Computed properties of TaSn3S7Te (P3m1)

This crystal was modelled from TaW3S7Te (P3m1; itself made from WS2 by substitution) by replacing W by Sn.

Method
r2SCAN+D3(BJ): meta-GGA DFT (VASP), gave the structure
HSE06+D3(BJ): hybrid DFT (VASP), at the r2SCAN+D3(BJ) geometry
rev-vdW-DF2: plane-wave DFT (VASP), relaxed for itself

Computing times, on virtual CPUs of a shared Intel Xeon server
Method | k-points | One run
r2SCAN+D3(BJ) (VASP) | 12×12×2 | not given
r2SCAN+D3(BJ) (GPAW) | 12×12×2 | 7.5 min on 8 CPUs
rev-vdW-DF2 (VASP) | 12×12×2 | not given
r2SCAN+rVV10 (VASP) | 12×12×2 | not given
TM (VASP) | 12×12×2 | not given
HSE06+D3(BJ) (VASP) | 12×12×2 | not given
One run is the wall time to compute the 12-atom cell from scratch, at fixed geometry with those k-points, plus any analysis of its bands, orbitals and charges, which differs between methods. HSE06+D3(BJ) (VASP) takes its exact exchange from every second k-point along each axis.

A machine-learned potential finds that this structure, once disturbed, distorts and gains at least 137 meV per atom. The formation energy's elemental references include the S8 molecule. HSE06+D3(BJ) tends to make a metal's bands too wide and its moments too large, so a GGA is often nearer to measurement. The density of states is a broadened average over interpolated bands, and can be 20% or more from the value at the Fermi level itself.

Structure
data_TaSn3S7Te
_symmetry_space_group_name_H-M 'P3m1'
_symmetry_Int_Tables_number 156
_cell_length_a 3.503
_cell_length_b 3.503
_cell_length_c 25.498
_cell_angle_alpha 90
_cell_angle_beta 90
_cell_angle_gamma 120
loop_
_atom_site_label
_atom_site_fract_x
_atom_site_fract_y
_atom_site_fract_z
S1 0.3333 0.6667 0.3161
S2 0.6667 0.3333 0.074
S3 0.3333 0.6667 0.4422
S4 0.6667 0.3333 0.2006
S5 0.3333 0.6667 0.7928
S6 0.6667 0.3333 0.5579
S7 0.6667 0.3333 0.6754
Te1 0.3333 0.6667 0.9538
Ta1 0.3333 0.6667 0.6165
Sn1 0.3333 0.6667 0.138
Sn2 0.6667 0.3333 0.3793
Sn3 0.6667 0.3333 0.8533

Properties
Property | r2SCAN+D3(BJ) | HSE06+D3(BJ) | rev-vdW-DF2
Formation energy (eV/atom) | −0.430 | n/a | −0.415
Volume per atom (Å³) | 22.57 | n/a | 22.45
Density of states within 0.4 eV of E_F (states/eV per atom) | 0.32 | 0.25 | 0.40

It has no band gap in r2SCAN+D3(BJ), and the states at the Fermi level are mainly Ta d and Te p. It has none in HSE06+D3(BJ) either.